Relaxed structures: La4TeS3O4

Biaxial strain was applied to La4TeS3O4 in the (100) plane. Positive strain is tensile. Indices refer to the conventional cell of the ordered crystal (Cm). The atoms and the rest of the lattice relaxed, so that the only stress is the imposed one.

La4TeS3O4 (Cm), -1% biaxial strain in the (100) plane, relaxed in PBE (VASP):
{"group": "Cm", "cell": {"a": 6.086, "b": 13.453, "c": 6.0, "beta": 90.05}, "sites": [["La", "4b", 0.4836, 0.335, 0.5093], ["La", "4b", 0.4955, 0.1648, 0.0137], ["O", "4b", 0.2328, 0.2505, 0.762], ["O", "4b", 0.2437, 0.2493, 0.2614], ["S", "2a", 0.1377, 0, 0.1123], ["S", "2a", 0.1729, 0.5, 0.3267], ["S", "2a", 0.3908, 0.5, 0.8587], ["Te", "2a", 0.3874, 0, 0.6096]]}

La4TeS3O4 (Cm), -0.5% biaxial strain in the (100) plane, relaxed in PBE (VASP):
{"group": "Cm", "cell": {"a": 6.06, "b": 13.521, "c": 6.031, "beta": 90.1}, "sites": [["La", "4b", 0.4831, 0.335, 0.5106], ["La", "4b", 0.4965, 0.1651, 0.0142], ["O", "4b", 0.2334, 0.2503, 0.7619], ["O", "4b", 0.2439, 0.2491, 0.2632], ["S", "2a", 0.1426, 0, 0.1023], ["S", "2a", 0.1685, 0.5, 0.322], ["S", "2a", 0.3832, 0.5, 0.8615], ["Te", "2a", 0.3921, 0, 0.6144]]}

La4TeS3O4 (Cm), +0.5% biaxial strain in the (100) plane, relaxed in PBE (VASP):
{"group": "Cm", "cell": {"a": 6.014, "b": 13.657, "c": 6.091, "beta": 90.21}, "sites": [["La", "4b", 0.0028, 0.3347, 0.985], ["La", "4b", 0.0182, 0.1655, 0.4873], ["O", "4b", 0.2567, 0.2512, 0.7347], ["O", "4b", 0.2663, 0.2497, 0.2376], ["S", "2a", 0.1234, 0, 0.1373], ["S", "2a", 0.3345, 0, 0.6819], ["S", "2a", 0.3507, 0.5, 0.9097], ["Te", "2a", 0.1034, 0.5, 0.382]]}

La4TeS3O4 (Cm), +1% biaxial strain in the (100) plane, relaxed in PBE (VASP):
{"group": "Cm", "cell": {"a": 5.994, "b": 13.725, "c": 6.122, "beta": 90.26}, "sites": [["La", "4b", 0.0027, 0.3346, 0.9846], ["La", "4b", 0.0189, 0.1657, 0.4863], ["O", "4b", 0.257, 0.2512, 0.7338], ["O", "4b", 0.2662, 0.2497, 0.2372], ["S", "2a", 0.1254, 0, 0.1374], ["S", "2a", 0.335, 0, 0.683], ["S", "2a", 0.348, 0.5, 0.9144], ["Te", "2a", 0.1019, 0.5, 0.3814]]}

La4TeS3O4 (Cm), +1% biaxial strain in the (100) plane, other dimensions held, relaxed in PBE (VASP):
{"group": "Cm", "cell": {"a": 6.036, "b": 13.725, "c": 6.122, "beta": 90.16}, "sites": [["La", "4b", 0.0029, 0.3343, 0.9844], ["La", "4b", 0.0188, 0.166, 0.4862], ["O", "4b", 0.2568, 0.2511, 0.7338], ["O", "4b", 0.2666, 0.2496, 0.2371], ["S", "2a", 0.1236, 0, 0.1377], ["S", "2a", 0.3358, 0, 0.6833], ["S", "2a", 0.3487, 0.5, 0.9147], ["Te", "2a", 0.1017, 0.5, 0.3813]]}
